Relaxed structures: Li3Tl

Hydrostatic pressure was applied to Li3Tl. The atoms and the lattice relaxed at each pressure.

Li3Tl (Fm-3m), relaxed in SOGGA (VASP):
{"group": "Fm-3m", "cell": {"a": 6.564}, "sites": [["Li", "4a", 0, 0, 0], ["Li", "8c", 0.25, 0.25, 0.25], ["Tl", "4b", 0, 0, 0.5]]}

Li3Tl (Fm-3m), relaxed in rVV10 (VASP):
{"group": "Fm-3m", "cell": {"a": 6.679}, "sites": [["Li", "4a", 0, 0, 0], ["Li", "8c", 0.25, 0.25, 0.25], ["Tl", "4b", 0, 0, 0.5]]}

Li3Tl (Fm-3m), at 1.5 GPa, relaxed in r2SCAN (our DFT code):
{"group": "Fm-3m", "cell": {"a": 6.523}, "sites": [["Li", "4a", 0, 0, 0], ["Li", "8c", 0.25, 0.25, 0.25], ["Tl", "4b", 0, 0, 0.5]]}

Li3Tl (Fm-3m), at 1.5 GPa, relaxed in PBEsol (our DFT code):
{"group": "Fm-3m", "cell": {"a": 6.473}, "sites": [["Li", "4a", 0, 0, 0], ["Li", "8c", 0.25, 0.25, 0.25], ["Tl", "4b", 0, 0, 0.5]]}

Li3Tl (Fm-3m), at 1.5 GPa, relaxed in SOGGA (VASP):
{"group": "Fm-3m", "cell": {"a": 6.452}, "sites": [["Li", "4a", 0, 0, 0], ["Li", "8c", 0.25, 0.25, 0.25], ["Tl", "4b", 0, 0, 0.5]]}

Li3Tl (Fm-3m), at 1.5 GPa, relaxed in SCAN (VASP):
{"group": "Fm-3m", "cell": {"a": 6.468}, "sites": [["Li", "4a", 0, 0, 0], ["Li", "8c", 0.25, 0.25, 0.25], ["Tl", "4b", 0, 0, 0.5]]}

Li3Tl (Fm-3m), at 1.5 GPa, relaxed in HSE06 (our DFT code):
{"group": "Fm-3m", "cell": {"a": 6.533}, "sites": [["Li", "4a", 0, 0, 0], ["Li", "8c", 0.25, 0.25, 0.25], ["Tl", "4b", 0, 0, 0.5]]}

Li3Tl (Fm-3m), at 3 GPa, relaxed in r2SCAN (our DFT code):
{"group": "Fm-3m", "cell": {"a": 6.427}, "sites": [["Li", "4a", 0, 0, 0], ["Li", "8c", 0.25, 0.25, 0.25], ["Tl", "4b", 0, 0, 0.5]]}

Li3Tl (Fm-3m), at 3 GPa, relaxed in PBEsol (our DFT code):
{"group": "Fm-3m", "cell": {"a": 6.379}, "sites": [["Li", "4a", 0, 0, 0], ["Li", "8c", 0.25, 0.25, 0.25], ["Tl", "4b", 0, 0, 0.5]]}

Li3Tl (Fm-3m), at 3 GPa, relaxed in SOGGA (VASP):
{"group": "Fm-3m", "cell": {"a": 6.36}, "sites": [["Li", "4a", 0, 0, 0], ["Li", "8c", 0.25, 0.25, 0.25], ["Tl", "4b", 0, 0, 0.5]]}

Li3Tl (Fm-3m), at 3 GPa, relaxed in SCAN (VASP):
{"group": "Fm-3m", "cell": {"a": 6.379}, "sites": [["Li", "4a", 0, 0, 0], ["Li", "8c", 0.25, 0.25, 0.25], ["Tl", "4b", 0, 0, 0.5]]}

Li3Tl (Fm-3m), at 3 GPa, relaxed in HSE06 (our DFT code):
{"group": "Fm-3m", "cell": {"a": 6.434}, "sites": [["Li", "4a", 0, 0, 0], ["Li", "8c", 0.25, 0.25, 0.25], ["Tl", "4b", 0, 0, 0.5]]}

Li3Tl (Fm-3m), at 4.5 GPa, relaxed in r2SCAN (our DFT code):
{"group": "Fm-3m", "cell": {"a": 6.346}, "sites": [["Li", "4a", 0, 0, 0], ["Li", "8c", 0.25, 0.25, 0.25], ["Tl", "4b", 0, 0, 0.5]]}

Li3Tl (Fm-3m), at 4.5 GPa, relaxed in PBEsol (our DFT code):
{"group": "Fm-3m", "cell": {"a": 6.3}, "sites": [["Li", "4a", 0, 0, 0], ["Li", "8c", 0.25, 0.25, 0.25], ["Tl", "4b", 0, 0, 0.5]]}

Li3Tl (Fm-3m), at 4.5 GPa, relaxed in SOGGA (VASP):
{"group": "Fm-3m", "cell": {"a": 6.283}, "sites": [["Li", "4a", 0, 0, 0], ["Li", "8c", 0.25, 0.25, 0.25], ["Tl", "4b", 0, 0, 0.5]]}

Li3Tl (Fm-3m), at 4.5 GPa, relaxed in rVV10 (VASP):
{"group": "Fm-3m", "cell": {"a": 6.375}, "sites": [["Li", "4a", 0, 0, 0], ["Li", "8c", 0.25, 0.25, 0.25], ["Tl", "4b", 0, 0, 0.5]]}

Li3Tl (Fm-3m), at 4.5 GPa, relaxed in SCAN (VASP):
{"group": "Fm-3m", "cell": {"a": 6.301}, "sites": [["Li", "4a", 0, 0, 0], ["Li", "8c", 0.25, 0.25, 0.25], ["Tl", "4b", 0, 0, 0.5]]}

Li3Tl (Fm-3m), at 4.5 GPa, relaxed in HSE06 (our DFT code):
{"group": "Fm-3m", "cell": {"a": 6.35}, "sites": [["Li", "4a", 0, 0, 0], ["Li", "8c", 0.25, 0.25, 0.25], ["Tl", "4b", 0, 0, 0.5]]}
